GeNbO4 (R-3m)

This crystal was derived from HfZrO4 (R-3m; itself made from ZrO2 by substitution) by replacing Zr by Nb, then replacing Hf by Ge.

How was it computed?
PBE: plane-wave DFT (VASP), gave the structure
MACE-MPA-0: machine-learned potential, relaxed for itself

Computing times, on virtual CPUs of a shared server
Method | k-points | One run
PBE (VASP) | 13×13×13 | 3.8 min on 1 CPU
SCAN (VASP) | 13×13×13 | 6.2 min on 1 CPU
MACE-MPA-0 | n/a | under 1 s on 1 CPU
One run is the wall time to compute the 6-atom cell from scratch, at fixed geometry with those k-points, plus any analysis of its bands, orbitals and charges, which differs between methods.

A machine-learned potential finds that this structure, once disturbed, distorts and gains at least 247 meV per atom. The density of states is a broadened average over interpolated bands, and can be 20% or more from the value at the Fermi level itself.

Where are the atoms?
The crystal is trigonal (R-3m). Its primitive cell in POSCAR format:
GeNbO4
1.0
0 -1.7877 3.0963
0 -1.7877 -3.0963
5.5803 1.7877 -1.0321
O Nb Ge
4 1 1
Direct
0.2592 0.6296 0.8888
0.7564 0.8782 0.6347
0.2436 0.1218 0.3653
0.7408 0.3704 0.1112
0 0 0
0 0.5 0.5

What does the calculation predict?
Formation energy (eV/atom): PBE gives −1.778, MACE-MPA-0 gives −1.900
Volume per atom (Å³): PBE gives 10.30, MACE-MPA-0 gives 10.63
Bulk modulus (GPa): MACE-MPA-0 gives 204
Density of states at E_F (states/eV per atom): PBE gives 0.27

It has no band gap in PBE, and the states at the Fermi level are mainly O p, Nb d and Ge s.

What is known of its stability?
At 0 K, MACE-MPA-0 finds it unstable, with imaginary vibration at the zone centre (down to 211i cm⁻¹).